Relaxed structures: ScCrC2

Films of ScCrC2 with (11-20) faces were cut to different thicknesses. Each has the bulk's composition, and bare surfaces. Indices refer to the conventional cell of the ordered crystal (P63/mmc). The in-plane lattice was held at the bulk's, and all atoms relaxed.

ScCrC2 (P63/mmc), relaxed in PBE (Quantum ESPRESSO):
{"group": "P6_3/mmc", "cell": {"a": 3.249, "c": 9.027}, "sites": [["C", "4f", "1/3", "2/3", 0.6653], ["Cr", "2c", "1/3", "2/3", 0.25], ["Sc", "2a", 0, 0, 0]]}

The (11-20) surface of ScCrC2 (P63/mmc), 4.9 Å film, relaxed in PBE (Quantum ESPRESSO) (doubtful):
24
Lattice="9.0272 0 0 0 5.6268 0 0 0 16.2511" pbc="T T F"
Sc 0 2.813 6.484
Sc 4.514 2.813 6.484
C 1.552 0.967 6.583
C 2.961 0.967 6.583
C 6.066 4.66 6.583
C 7.475 4.66 6.583
Cr 6.77 0.897 6.84
Cr 2.257 4.73 6.84
Sc 0 0 8.126
Sc 4.514 0 8.126
C 5.651 1.878 8.126
C 7.89 1.878 8.126
Cr 2.257 2.104 8.126
Cr 6.77 3.522 8.126
C 1.137 3.749 8.126
C 3.376 3.749 8.126
Cr 6.77 0.897 9.411
Cr 2.257 4.73 9.411
C 1.552 0.967 9.668
C 2.961 0.967 9.668
C 6.066 4.66 9.668
C 7.475 4.66 9.668
Sc 0 2.813 9.767
Sc 4.514 2.813 9.767

The (11-20) surface of ScCrC2 (P63/mmc), 6.5 Å film, relaxed in PBE (Quantum ESPRESSO) (doubtful):
32
Lattice="9.0272 0 0 0 5.6268 0 0 0 17.8767" pbc="T T F"
C 1.531 1.035 6.54
C 2.983 1.035 6.54
Sc 0 2.813 6.521
Sc 4.514 2.813 6.521
C 6.045 4.592 6.54
C 7.496 4.592 6.54
Cr 6.77 0.742 6.695
Cr 2.257 4.885 6.695
Sc 0 0 8.042
Sc 4.514 0 8.042
C 5.977 1.881 8.088
C 7.564 1.881 8.088
C 1.463 3.746 8.088
C 3.051 3.746 8.088
Cr 2.257 1.888 8.216
Cr 6.77 3.739 8.216
Cr 6.77 0.925 9.66
Cr 2.257 4.702 9.66
C 1.463 0.933 9.789
C 3.051 0.933 9.789
Sc 0 2.813 9.834
Sc 4.514 2.813 9.834
C 5.977 4.694 9.789
C 7.564 4.694 9.789
Cr 2.257 2.071 11.181
Cr 6.77 3.555 11.181
C 6.045 1.778 11.337
C 7.496 1.778 11.337
C 1.531 3.849 11.337
C 2.983 3.849 11.337
Sc 0 0 11.356
Sc 4.514 0 11.356

The (11-20) surface of ScCrC2 (P63/mmc), 8.1 Å film, relaxed in PBE (Quantum ESPRESSO) (doubtful):
40
Lattice="9.0272 0 0 0 5.6268 0 0 0 19.5023" pbc="T T F"
C 1.535 1.03 6.539
C 2.979 1.03 6.539
Sc 0 2.813 6.53
Sc 4.514 2.813 6.53
C 6.048 4.596 6.539
C 7.493 4.596 6.539
Cr 6.77 0.765 6.781
Cr 2.257 4.862 6.781
Sc 0 0 8.042
Sc 4.514 0 8.042
C 5.942 1.883 8.133
C 7.598 1.883 8.133
C 1.429 3.744 8.133
C 3.085 3.744 8.133
Cr 2.257 1.92 8.202
Cr 6.77 3.707 8.202
C 1.491 0.924 9.751
C 3.023 0.924 9.751
Cr 6.77 0.951 9.751
Sc 0 2.813 9.751
Sc 4.514 2.813 9.751
Cr 2.257 4.676 9.751
C 6.004 4.703 9.751
C 7.537 4.703 9.751
Cr 2.257 1.92 11.301
Cr 6.77 3.707 11.301
C 5.942 1.883 11.369
C 7.598 1.883 11.369
C 1.429 3.744 11.369
C 3.085 3.744 11.369
Sc 0 0 11.46
Sc 4.514 0 11.46
Cr 6.77 0.765 12.721
Cr 2.257 4.862 12.721
C 1.535 1.03 12.963
C 2.979 1.03 12.963
Sc 0 2.813 12.973
Sc 4.514 2.813 12.973
C 6.048 4.596 12.963
C 7.493 4.596 12.963
